Tetragonal In2O2BrI from first principles

This crystal was built from Bi2O2BrI (P4mm; itself made from BiOBr by substitution) by replacing Bi by In.

We optimised the atoms and lattice with plane-wave PBE+D3(BJ) in VASP, keeping the symmetry. We then ran the hybrid B3LYP (VASP) and r2SCAN+D3(BJ) (GPAW) on the result. For comparison we relaxed it with the machine-learned potential MACE-MPA-0+D3(BJ).

Computing times, on virtual CPUs of a shared server
Method | k-points | One run
PBE+D3(BJ) (VASP) | 7×7×3 | not given
r2SCAN+D3(BJ) (GPAW) | 7×7×3 | 3.4 min on 2 CPUs
B3LYP (VASP) | 4×4×2 | not given
MACE-MPA-0+D3(BJ) | n/a | under 1 s on 1 CPU
One run is the wall time to compute the 6-atom cell from scratch, at fixed geometry with those k-points, plus any analysis of its bands, orbitals and charges, which differs between methods.

A machine-learned potential finds that this structure, once disturbed, distorts and gains at least 181 meV per atom. Spin-orbit coupling is left out of the properties listed below, though the crystal holds I. The formation energy's elemental references include the Br2 molecule and the I2 molecule.

Band gap (eV): PBE+D3(BJ) gives 0.00, B3LYP gives 1.02, r2SCAN+D3(BJ) gives 0.29
Formation energy (eV/atom): PBE+D3(BJ) gives −1.128, MACE-MPA-0+D3(BJ) gives −1.289
Volume per atom (Å³): PBE+D3(BJ) gives 20.98, MACE-MPA-0+D3(BJ) gives 20.69
Highest TO phonon at Γ (cm⁻¹): PBE+D3(BJ) gives 560, MACE-MPA-0+D3(BJ) gives 522

It has no band gap in PBE+D3(BJ).

At 0 K, PBE+D3(BJ) finds it unstable, with imaginary vibration at the zone centre (down to 70i cm⁻¹).

The crystal is tetragonal (P4mm). Its primitive cell in extended XYZ format, in Å:
6
Lattice="3.8393 0 0 0 3.8393 0 0 0 8.5388" pbc="T T T"
O 0 1.92 0.038
O 1.92 0 0.038
Br 0 0 2.752
I 1.92 1.92 5.656
In 0 0 7.519
In 1.92 1.92 1.076